Tetragonal ScPd6Te from first principles

The starting structure is a calculated one from the Alexandria database (agm005763789).

The geometry is from r2SCAN (our DFT code, 500 eV cutoff) under symmetry constraints. Values from the hybrid HSE06 (our DFT code), PBEsol (our DFT code) and the machine-learned potential PET-OMat-S follow a separate relaxation.

Computing times, on virtual CPUs of a shared AMD EPYC server
Method | k-points | One run
r2SCAN (our DFT code) | 9×9×5 | 58 s on 1 CPU
PBEsol (our DFT code) | 9×9×5 | 35 s on 1 CPU
r2SCAN+SOC (our DFT code) | 9×9×5 | 66 s on 2 CPUs
r2SCAN-L (VASP) | 9×9×5 | not given
HSE06 (our DFT code) | 7×7×4 | 43 s on 4 CPUs
PET-OMat-S | n/a | under 1 s on 1 CPU
One run is the wall time to compute the 8-atom cell from scratch, at fixed geometry with those k-points, plus any analysis of its bands, orbitals and charges, which differs between methods.

HSE06 tends to make a metal's bands too wide and its moments too large, so a GGA is often nearer to measurement. The density of states is a broadened average over interpolated bands, and can be 20% or more from the value at the Fermi level itself.

The crystal is tetragonal (P4/mmm). Its primitive cell in extended XYZ format, in Å:
8
Lattice="4.0047 0 0 0 4.0047 0 0 0 8.0743" pbc="T T T"
Sc 0 0 0
Pd 2.002 2.002 0
Pd 2.002 2.002 4.037
Pd 0 2.002 1.964
Pd 0 2.002 6.11
Pd 2.002 0 1.964
Pd 2.002 0 6.11
Te 0 0 4.037

Formation energy (eV/atom): r2SCAN gives −0.539, HSE06 gives −0.710, PBEsol gives −0.545, PET-OMat-S gives −0.531
Volume per atom (Å³): r2SCAN gives 16.19, HSE06 gives 16.11, PBEsol gives 15.75, PET-OMat-S gives 16.55
Bulk modulus (GPa): r2SCAN gives 151, HSE06 gives 147, PBEsol gives 166, PET-OMat-S gives 134
Density of states at E_F (states/eV per atom): r2SCAN gives 0.54, HSE06 gives 0.35, PBEsol gives 0.57
Shear modulus (GPa): r2SCAN gives 51, HSE06 gives 52, PBEsol gives 58, PET-OMat-S gives 42
Debye temperature from elasticity (K): r2SCAN gives 292, HSE06 gives 296, PBEsol gives 312, PET-OMat-S gives 267
Highest phonon at Γ (cm⁻¹): HSE06 gives 214, PBEsol gives 225, PET-OMat-S gives 204

It has no band gap in r2SCAN. It has none in HSE06 either.

At 0 K, PBEsol finds no imaginary vibration at the zone centre.